Relaxed structures: ScInO

Films of ScInO with (10-11) faces were cut to different thicknesses. Each has the bulk's composition, and bare surfaces. Indices refer to the conventional cell of the ordered crystal (R-3m). The in-plane lattice was held at the bulk's, and all atoms relaxed.

The (10-11) surface of ScInO (R-3m), 5.9 Å film, relaxed in r2SCAN:
12
Lattice="10.4154 0.0008 0 -0.5739 3.4087 0 0 0 18.1624" pbc="T T F"
In 1.476 0.248 6.919
O 5.642 2.702 6.933
Sc 3.664 2.37 7.438
Sc 6.562 1.105 7.762
O 4.515 0.76 8.318
In 8.965 3.262 8.397
O 6.475 1.09 9.844
In 1.451 1.997 9.765
Sc 4.428 0.745 10.4
Sc 6.752 2.889 10.724
In 9.514 1.602 11.244
O 4.774 2.556 11.229

The (10-11) surface of ScInO (R-3m), 5.9 Å film, relaxed in PBEsol:
12
Lattice="10.3402 -0.0001 0 -0.57 3.3857 0 0 0 18.1624" pbc="T T F"
In 1.465 0.247 6.93
O 5.61 2.685 6.934
Sc 3.643 2.354 7.44
Sc 6.519 1.098 7.774
O 4.487 0.755 8.315
In 8.897 3.239 8.429
In 1.443 1.984 9.734
O 6.423 1.081 9.847
Sc 4.391 0.739 10.389
Sc 6.697 2.868 10.722
In 9.445 1.59 11.232
O 4.73 2.537 11.228

The (10-11) surface of ScInO (R-3m), 8.9 Å film, relaxed in r2SCAN:
18
Lattice="10.4154 0.0008 0 -0.5739 3.4087 0 0 0 21.1217" pbc="T T F"
In 1.381 0.233 6.763
O 5.624 2.699 6.98
Sc 3.605 2.36 7.385
Sc 6.506 1.095 7.834
O 4.45 0.749 8.279
In 8.966 3.262 8.459
In 1.364 1.982 9.605
O 6.404 1.078 9.906
Sc 4.242 0.714 10.326
Sc 6.748 2.889 10.796
O 4.586 2.525 11.215
In 9.626 1.621 11.517
In 2.024 0.341 12.663
O 6.54 2.854 12.843
Sc 4.484 2.507 13.287
Sc 7.385 1.243 13.737
O 5.366 0.903 14.142
In 9.609 3.37 14.358

The (10-11) surface of ScInO (R-3m), 8.9 Å film, relaxed in PBEsol:
18
Lattice="10.3402 -0.0001 0 -0.57 3.3857 0 0 0 21.1217" pbc="T T F"
In 1.377 0.232 6.863
O 5.598 2.683 6.983
Sc 3.591 2.345 7.395
Sc 6.472 1.09 7.847
O 4.428 0.745 8.277
In 8.887 3.237 8.539
In 1.384 1.974 9.643
O 6.353 1.07 9.908
Sc 4.222 0.711 10.319
Sc 6.688 2.867 10.802
O 4.557 2.508 11.214
In 9.526 1.604 11.479
In 2.023 0.341 12.583
O 6.483 2.832 12.845
Sc 4.438 2.488 13.274
Sc 7.319 1.232 13.727
O 5.312 0.894 14.139
In 9.533 3.346 14.258
